Relaxed structures: NaCuO2

In NaCuO2, every Na atom was replaced by Li or K. Each began in the structure of NaCuO2, and the atoms and the lattice relaxed within its symmetry.

NaCuO2 (C2/m), relaxed in PBEsol (Quantum ESPRESSO):
{"group": "C2/m", "cell": {"a": 6.46, "b": 2.739, "c": 6.084, "beta": 120.96}, "sites": [["Cu", "2a", 0, 0, 0], ["Na", "2c", 0, 0, 0.5], ["O", "4i", 0.072, 0.5, 0.228]]}

NaCuO2 (C2/m), relaxed in PBEsol+U (VASP):
{"group": "C2/m", "cell": {"a": 6.385, "b": 2.711, "c": 6.091, "beta": 121.57}, "sites": [["Cu", "2a", 0, 0, 0], ["Na", "2d", 0, 0.5, 0.5], ["O", "4i", 0.1602, 0.5, 0.2236]]}

NaCuO2 (C2/m), relaxed in optB88-vdW (CP2K):
{"group": "C2/m", "cell": {"a": 6.47, "b": 2.788, "c": 6.165, "beta": 121.2}, "sites": [["Cu", "2a", 0, 0, 0], ["Na", "2c", 0, 0, 0.5], ["O", "4i", 0.0709, 0.5, 0.23]]}

LiCuO2 (C2/m), relaxed in PBEsol (Quantum ESPRESSO):
{"group": "C2/m", "cell": {"a": 5.73, "b": 2.701, "c": 5.508, "beta": 119.3}, "sites": [["Cu", "2a", 0, 0, 0], ["Li", "2c", 0, 0, 0.5], ["O", "4i", 0.0817, 0.5, 0.2533]]}

LiCuO2 (C2/m), relaxed in PBEsol+U (VASP):
{"group": "C2/m", "cell": {"a": 5.653, "b": 2.674, "c": 5.506, "beta": 120.42}, "sites": [["Cu", "2a", 0, 0, 0], ["Li", "2d", 0, 0.5, 0.5], ["O", "4i", 0.1814, 0.5, 0.2471]]}

LiCuO2 (C2/m), relaxed in optB88-vdW (CP2K):
{"group": "C2/m", "cell": {"a": 5.778, "b": 2.752, "c": 5.623, "beta": 119.86}, "sites": [["Cu", "2a", 0, 0, 0], ["Li", "2c", 0, 0, 0.5], ["O", "4i", 0.0797, 0.5, 0.2538]]}

KCuO2 (C2/m), unstable to distortion according to a learned potential, relaxed in PBEsol (Quantum ESPRESSO):
{"group": "C2/m", "cell": {"a": 7.462, "b": 2.79, "c": 6.629, "beta": 122.4}, "sites": [["Cu", "2a", 0, 0, 0], ["K", "2c", 0, 0, 0.5], ["O", "4i", 0.0756, 0.5, 0.2111]]}
